Crystal record: Ni8Ge3Si5 (Pm)

The starting structure is that of NiSi (Pnma), with 3/8 of the Si replaced by Ge in one ordered arrangement.

The DFT code relaxed the cell in PBEsol, with the DFT code's soft PAW datasets, plane waves to 420 eV, Gaussian smearing of 0.1 eV. A copy was also relaxed with the machine-learned potential PET-OMat-S and r2SCAN.

Computing times, on virtual CPUs of a shared Intel Xeon (Granite Rapids) server
Method | k-points | One run
PBEsol | 6×9×3 | 2.8 min on 2 CPUs
r2SCAN | 6×9×3 | 2.4 min on 4 CPUs
PET-OMat-S | n/a | under 1 s on 1 CPU
One run is the wall time to compute the 16-atom cell from scratch, at fixed geometry with those k-points, plus any analysis of its bands, orbitals and charges, which differs between methods.

The density of states is a broadened average over interpolated bands, and can be 20% or more from the value at the Fermi level itself. The properties listed below are for a state with no moment on Ni.

The crystal is monoclinic (Pm). Its primitive cell in POSCAR format:
Ni8Ge3Si5
1.0
5.2221 0 -0.0002
0 3.3565 0
-0.0138 0 11.2211
Si Ni Ge
5 8 3
Direct
0.1847 0 0.2069
0.8209 0.5 0.7927
0.1811 0 0.7081
0.3188 0.5 0.9531
0.6837 0 0.5463
0.5033 0 0.3435
0.4801 0.5 0.1552
0.0023 0 0.409
0.0053 0.5 0.0918
0.5083 0 0.8407
0.4942 0.5 0.6594
0.0152 0 0.9026
0.9861 0.5 0.5983
0.8152 0.5 0.291
0.3155 0.5 0.4602
0.6852 0 0.0412

Property | PBEsol | PET-OMat-S | r2SCAN
Formation energy (eV/atom) | −0.497 | −0.393 | −0.383
Volume per atom (Å³) | 12.29 | 12.69 | 12.41
Bulk modulus (GPa) | n/a | 152 | n/a
Density of states within 0.4 eV of E_F (states/eV per atom) | 0.28 | n/a | 0.27

It has no band gap in PBEsol.

At 0 K, PET-OMat-S finds no imaginary vibration in a supercell of 64 atoms.